Magnetic moments of CdNiF4 (I4/mcm)

The starting structure is that of CdCuF4 (I4/mcm), with Cu replaced by Ni.

Method
VASP relaxed the atoms and the lattice in PBE+U, with PBE PAW potentials (F, Ni_pv, Cd), a 520 eV cutoff, Gaussian smearing of 0.05 eV, U = 6.2 eV on Ni d and 6×6×6 k-points along the computed cell's own vectors. r2SCAN was run once at that geometry, with no U, from the same starting spins. The spins are collinear and spin–orbit coupling is left out, so no moment has an orbital part. An atom's moment is the part within a sphere round it, so the atoms' moments needn't add up to the cell's. In a test, such moments on V to Ni lay typically 0.2 to 0.4 μB from measured ordered moments. In a test, a search of spin orders like the one below ended with antiparallel spins for three in four known antiferromagnets, and with parallel ones for seven in eight ferromagnets.

Computing times, on virtual CPUs of a shared Intel Xeon server
Method | k-points | Work | Runs | Total CPU time
PBE+U (VASP) | 6×6×6 | 1 cell of 12 atoms, relaxed | 5 | 2.3 h
r2SCAN (VASP) | 6×6×6 | 1 cell of 12 atoms, fixed geometry | 1 | 56 min
A total includes any relaxation, mostly from another method's geometry, and further runs for band edges, spin states, other properties or references, whose cells and meshes can differ.

A machine-learned potential finds that the relaxed structure, once disturbed, distorts and gains about 10 meV per atom or more. The PBE+U formation energy is against the pure elements, each relaxed by the same method but with no U on Ni. It includes the fitted corrections of Wang et al. (2021) that the Materials Project uses: −0.462 eV for each F and −2.541 eV for each Ni. In a test on known compounds, such values lay typically 0.05 eV per atom from measured enthalpies, and over 0.18 in one case of ten. It doesn't show whether the crystal is stable against other compounds.

Results
Property | Method and value
Net spin moment of the 12-atom cell | PBE+U gives 4.00 μB, r2SCAN gives 4.00 μB
Formation energy | PBE+U gives −2.335 eV/atom
Volume | PBE+U gives 12.69 Å³ per atom

In PBE+U the state given has parallel spins, and a gap at the computed k-points. Its spins started with sizes of 3 μB on Ni. The crystal was first relaxed from a start with parallel spins, and two other patterns of signs were then tried at that geometry. The first state is the one given. The nearest other had antiparallel spins that cancel, and lay within 1 meV per atom of Ni of it, above or below. So small a difference leaves the true order open. The relaxation kept the symmetry of the atoms and their starting spins. Any distortions of under 0.02 Å were then averaged out.

Structure
The crystal is tetragonal (I4/mcm). Its 12-atom cell in POSCAR format:
CdNiF4
1.0
-2.6835 2.6835 5.2847
2.6835 -2.6835 5.2847
2.6835 2.6835 -5.2847
F Ni Cd
8 2 2
Direct
0.9284 0.4284 0.1095
0.681 0.181 0.1095
0.0716 0.5716 0.8905
0.5716 0.681 0.5
0.319 0.819 0.8905
0.819 0.9284 0.5
0.4284 0.319 0.5
0.181 0.0716 0.5
0.5 0 0.5
0 0.5 0.5
0.25 0.25 0
0.75 0.75 0

Spin moments in μB, in the same order of atoms:
PBE+U: 0.03 0.03 0.03 0.03 0.03 0.03 0.03 0.03 1.84 1.84 0.00 0.00
r2SCAN: 0.04 0.04 0.04 0.04 0.04 0.04 0.04 0.04 1.77 1.77 0.00 0.00